Crystal record: CsYIn2I5Br (P1)

CsYIn2I5Br was derived from CsYIn2Br6 (R3) by replacing 83.3% of the Br by I in an ordered pattern.

The geometry is from PBEsol (our DFT code, 420 eV cutoff). Single-point runs followed with the hybrid HSE06 (our DFT code). Values from r2SCAN (our DFT code) follow a separate relaxation.

Computing times, on virtual CPUs of a shared AMD EPYC server
Method | k-points | One run
PBEsol (our DFT code) | 4×4×4 | 2.5 min on 1 CPU
r2SCAN (our DFT code) | 4×4×4 | 84 s on 2 CPUs
mTASK (VASP) | 4×4×4 | not given
HSE06 (our DFT code) | 2×2×2 | 1.7 min on 1 CPU
One run is the wall time to compute the 10-atom cell from scratch, at fixed geometry with those k-points, plus any analysis of its bands, orbitals and charges, which differs between methods.

Spin-orbit coupling is left out of the properties listed below, though the crystal holds I. The formation energy's elemental references include the Br2 molecule and the I2 molecule.

The crystal is triclinic (P1). Its primitive cell in fractional coordinates:
a, b, c = 8.829, 8.99, 8.81 Å; α, β, γ = 56.72°, 55.99°, 56.94°
I 0.7347 0.1684 0.4283
I 0.1419 0.4389 0.7659
I 0.4253 0.7442 0.1587
I 0.9116 0.5523 0.3463
I 0.5485 0.3622 0.9124
Br 0.3655 0.8755 0.5513
Y 0.514 0.5254 0.5222
In 0.7114 0.718 0.7014
In 0.1948 0.1784 0.2065
Cs 0.0147 0.9992 0.9694

Property | PBEsol | HSE06 | r2SCAN
Band gap (eV) | 2.12 | 2.83 | 2.68
Formation energy (eV/atom) | −1.256 | n/a | −1.407
Volume per atom (Å³) | 45.49 | n/a | 48.56
Bulk modulus (GPa) | 10 | n/a | n/a
Harmonic-mean hole mass (m_e) | 0.65 | n/a | 0.74
Long-wavelength refractive index | 2.15 | n/a | 1.99

In PBEsol the gap is indirect; the valence edge is mainly I p and In s; the conduction edge is mainly Y d. Local-orbital LDA in the program CP2K has no result, as it relaxes the crystal to another structure.

At 0 K, PBEsol finds a vibration that is very soft or unstable.